Relaxed structures: AlP

In AlP, one P atom in 27 was replaced by S or Se. All runs used one cell of 54 atoms, in which the atoms and the lattice relaxed.

S substituting for P in AlP (F-43m), 1 in 27, relaxed in r2SCAN (VASP):
{"group": "F-43m", "cell": {"a": 16.4}, "sites": [["Al", "4d", 0.25, 0.25, 0.75], ["Al", "16e", 0.0832, 0.0832, 0.4168], ["Al", "16e", 0.0858, 0.0858, 0.0858], ["Al", "24g", 0.0839, 0.25, 0.25], ["Al", "48h", 0.0832, 0.0832, 0.7494], ["P", "16e", 0.1665, 0.1665, 0.3335], ["P", "16e", 0.1667, 0.1667, 0.6667], ["P", "24f", 0, 0, 0.3335], ["P", "48h", 0.0005, 0.1665, 0.8335], ["S", "4a", 0, 0, 0]]}

Se substituting for P in AlP (F-43m), 1 in 27, relaxed in r2SCAN (VASP):
{"group": "F-43m", "cell": {"a": 16.428}, "sites": [["Al", "4d", 0.25, 0.25, 0.75], ["Al", "16e", 0.0832, 0.0832, 0.4168], ["Al", "16e", 0.0885, 0.0885, 0.0885], ["Al", "24g", 0.0839, 0.25, 0.25], ["Al", "48h", 0.0832, 0.0832, 0.7493], ["P", "16e", 0.1665, 0.1665, 0.3335], ["P", "16e", 0.1667, 0.1667, 0.6667], ["P", "24f", 0, 0, 0.3336], ["P", "48h", 0.0007, 0.1671, 0.8329], ["Se", "4a", 0, 0, 0]]}
